Relaxed structures: InGaO3

Shear strain was applied to InGaO3 between [0001] and [1-100]. The strain is the decrease of the right angle between them, in hundredths of a radian. Only the atoms relaxed in the strained cells.

InGaO3 (R32), +1.5% shear strain between [0001] and [1-100], relaxed in PBE (Quantum ESPRESSO) (doubtful):
{"group": "C2", "cell": {"a": 9.234, "b": 5.331, "c": 5.581, "beta": 122.61}, "sites": [["Ga", "4c", 0.1056, 0.0001, 0.3158], ["In", "4c", 0.1084, 0.4997, 0.8237], ["O", "2a", 0, 0.721, 0], ["O", "2b", 0, 0.8227, 0.5], ["O", "4c", 0.14, 0.1392, 0.0003], ["O", "4c", 0.1614, 0.339, 0.4997]]}

InGaO3 (R32), +3% shear strain between [0001] and [1-100], relaxed in PBE (Quantum ESPRESSO) (doubtful):
{"group": "C2", "cell": {"a": 9.235, "b": 5.331, "c": 5.543, "beta": 122.0}, "sites": [["Ga", "4c", 0.1059, 0.0003, 0.3159], ["In", "4c", 0.1089, 0.4995, 0.8238], ["O", "2a", 0, 0.7213, 0], ["O", "2b", 0, 0.8228, 0.5], ["O", "4c", 0.1403, 0.1388, 0.0006], ["O", "4c", 0.1615, 0.3394, 0.4994]]}

InGaO3 (R32), +4.5% shear strain between [0001] and [1-100], relaxed in PBE (Quantum ESPRESSO) (doubtful):
{"group": "C2", "cell": {"a": 9.237, "b": 5.331, "c": 5.504, "beta": 121.4}, "sites": [["Ga", "4c", 0.1062, 0.0004, 0.3162], ["In", "4c", 0.1095, 0.4994, 0.824], ["O", "2a", 0, 0.7216, 0], ["O", "2b", 0, 0.8228, 0.5], ["O", "4c", 0.1407, 0.1384, 0.0008], ["O", "4c", 0.1616, 0.3397, 0.4991]]}
